Relaxed structures: In4AlN3P2

In In4AlN3P2, every P atom was replaced by As or Sb. Each began in the structure of In4AlN3P2, and the atoms and the lattice relaxed within its symmetry.

In4AlN3P2 (R3m), relaxed in revPBE (SIESTA):
{"group": "R3m", "cell": {"a": 3.758, "c": 47.176}, "sites": [["Al", "3a", 0, 0, 0.0057], ["In", "3a", 0, 0, 0.2019], ["In", "3a", 0, 0, 0.3931], ["In", "3a", 0, 0, 0.6151], ["In", "3a", 0, 0, 0.7876], ["N", "3a", 0, 0, 0.0456], ["N", "3a", 0, 0, 0.4401], ["N", "3a", 0, 0, 0.662], ["P", "3a", 0, 0, 0.2559], ["P", "3a", 0, 0, 0.843]]}

In4AlN3As2 (R3m), unstable to distortion according to a learned potential, relaxed in revPBE (SIESTA):
{"group": "R3m", "cell": {"a": 3.802, "c": 48.657}, "sites": [["Al", "3a", 0, 0, 0.007], ["As", "3a", 0, 0, 0.2569], ["As", "3a", 0, 0, 0.841], ["In", "3a", 0, 0, 0.2022], ["In", "3a", 0, 0, 0.3923], ["In", "3a", 0, 0, 0.6186], ["In", "3a", 0, 0, 0.7844], ["N", "3a", 0, 0, 0.0457], ["N", "3a", 0, 0, 0.4382], ["N", "3a", 0, 0, 0.6638]]}

In4AlN3Sb2 (R3m), unstable to distortion according to a learned potential, relaxed in revPBE (SIESTA):
{"group": "R3m", "cell": {"a": 3.391, "c": 63.632}, "sites": [["Al", "3a", 0, 0, 0.0157], ["In", "3a", 0, 0, 0.2071], ["In", "3a", 0, 0, 0.3923], ["In", "3a", 0, 0, 0.638], ["In", "3a", 0, 0, 0.7743], ["N", "3a", 0, 0, 0.0454], ["N", "3a", 0, 0, 0.4267], ["N", "3a", 0, 0, 0.674], ["Sb", "3a", 0, 0, 0.2563], ["Sb", "3a", 0, 0, 0.8203]]}

In4AlN3As2 (R3m), held on the lattice of In4AlN3P2, relaxed in PBE (VASP):
{"group": "R3m", "cell": {"a": 3.708, "c": 46.819}, "sites": [["Al", "3a", 0, 0, 0.9933], ["As", "3a", 0, 0, 0.1595], ["As", "3a", 0, 0, 0.7436], ["In", "3a", 0, 0, 0.2155], ["In", "3a", 0, 0, 0.3818], ["In", "3a", 0, 0, 0.6076], ["In", "3a", 0, 0, 0.7979], ["N", "3a", 0, 0, 0.3358], ["N", "3a", 0, 0, 0.5613], ["N", "3a", 0, 0, 0.9538]]}

In4AlN3As2 (R3m), held on the lattice of In4AlN3P2, relaxed in revPBE (SIESTA):
{"group": "R3m", "cell": {"a": 3.758, "c": 47.176}, "sites": [["Al", "3a", 0, 0, 0.0067], ["As", "3a", 0, 0, 0.2567], ["As", "3a", 0, 0, 0.8406], ["In", "3a", 0, 0, 0.202], ["In", "3a", 0, 0, 0.3922], ["In", "3a", 0, 0, 0.6184], ["In", "3a", 0, 0, 0.7843], ["N", "3a", 0, 0, 0.0462], ["N", "3a", 0, 0, 0.4386], ["N", "3a", 0, 0, 0.6644]]}
